Relaxed structures: CrFe4

A uniaxial stress strained CrFe4 along [001]. Positive strain is tensile. Indices refer to the conventional cell of the ordered crystal (C2/m). On the cubic axes of the simpler crystal in which Cr and Fe aren't told apart, [001] is of the type <111>. The atoms and the rest of the lattice relaxed, so that the only stress is the imposed one.

CrFe4 (C2/m), +1.2% uniaxial strain along [001], spin-polarized, relaxed in PBEsol (Quantum ESPRESSO) (doubtful):
{"group": "C2/m", "cell": {"a": 11.525, "b": 3.946, "c": 2.448, "beta": 98.05}, "sites": [["Cr", "2b", 0, 0.5, 0], ["Fe", "4i", 0.0998, 0, 0.3994], ["Fe", "4i", 0.1999, 0.5, 0.8027]]}

CrFe4 (C2/m), +2.4% uniaxial strain along [001], spin-polarized, relaxed in PBEsol (Quantum ESPRESSO) (doubtful):
{"group": "C2/m", "cell": {"a": 11.497, "b": 3.934, "c": 2.477, "beta": 98.15}, "sites": [["Cr", "2b", 0, 0.5, 0], ["Fe", "4i", 0.0997, 0, 0.3991], ["Fe", "4i", 0.1999, 0.5, 0.8028]]}

CrFe4 (C2/m), +3.6% uniaxial strain along [001], spin-polarized, relaxed in PBEsol (Quantum ESPRESSO) (doubtful):
{"group": "C2/m", "cell": {"a": 11.469, "b": 3.922, "c": 2.506, "beta": 98.25}, "sites": [["Cr", "2b", 0, 0.5, 0], ["Fe", "4i", 0.0997, 0, 0.3988], ["Fe", "4i", 0.1999, 0.5, 0.8028]]}

CrFe4 (C2/m), +3.6% uniaxial strain along [001], other dimensions held, spin-polarized, relaxed in PBEsol (Quantum ESPRESSO) (doubtful):
{"group": "C2/m", "cell": {"a": 11.562, "b": 3.958, "c": 2.506, "beta": 98.22}, "sites": [["Cr", "2b", 0, 0.5, 0], ["Fe", "4i", 0.0997, 0, 0.3988], ["Fe", "4i", 0.1999, 0.5, 0.8028]]}
